Relaxed structures: GaAl2N3

In GaAl2N3, every Al atom was replaced by Sc or In. Each began in the structure of GaAl2N3, and the atoms and the lattice relaxed within its symmetry.

GaAl2N3 (Imm2), relaxed in r2SCAN (VASP):
{"group": "Imm2", "cell": {"a": 3.122, "b": 9.364, "c": 4.409}, "sites": [["Al", "4d", 0, 0.1676, 0.0003], ["Ga", "2b", 0, 0.5, 0.9996], ["N", "2a", 0, 0, 0.7638], ["N", "4d", 0, 0.3289, 0.743]]}

GaAl2N3 (Imm2), relaxed in MS2 (VASP):
{"group": "Imm2", "cell": {"a": 3.113, "b": 9.333, "c": 4.393}, "sites": [["Al", "4d", 0, 0.1674, 0.9995], ["Ga", "2b", 0, 0.5, 0.0009], ["N", "2a", 0, 0, 0.2379], ["N", "4d", 0, 0.3294, 0.2561]]}

GaSc2N3 (Imm2), relaxed in r2SCAN (VASP):
{"group": "Imm2", "cell": {"a": 3.361, "b": 10.128, "c": 4.756}, "sites": [["Ga", "2b", 0, 0.5, 0.0018], ["N", "2a", 0, 0, 0.2712], ["N", "4d", 0, 0.3398, 0.2391], ["Sc", "4d", 0, 0.1648, 0.9994]]}

GaSc2N3 (Imm2), relaxed in PBEsol (VASP):
{"group": "Imm2", "cell": {"a": 3.342, "b": 10.067, "c": 4.732}, "sites": [["Ga", "2b", 0, 0.5, 0.0009], ["N", "2a", 0, 0, 0.2701], ["N", "4d", 0, 0.3394, 0.2399], ["Sc", "4d", 0, 0.1651, 0.9996]]}

GaIn2N3 (Imm2), relaxed in r2SCAN (VASP):
{"group": "Imm2", "cell": {"a": 3.405, "b": 10.266, "c": 4.85}, "sites": [["Ga", "2b", 0, 0.5, 0.9976], ["In", "4d", 0, 0.1637, 0.9992], ["N", "2a", 0, 0, 0.7157], ["N", "4d", 0, 0.344, 0.7692]]}

GaIn2N3 (Imm2), relaxed in MS2 (VASP):
{"group": "Imm2", "cell": {"a": 3.394, "b": 10.236, "c": 4.845}, "sites": [["Ga", "2b", 0, 0.5, 0.9963], ["In", "4d", 0, 0.1635, 0.9992], ["N", "2a", 0, 0, 0.7129], ["N", "4d", 0, 0.3447, 0.7711]]}
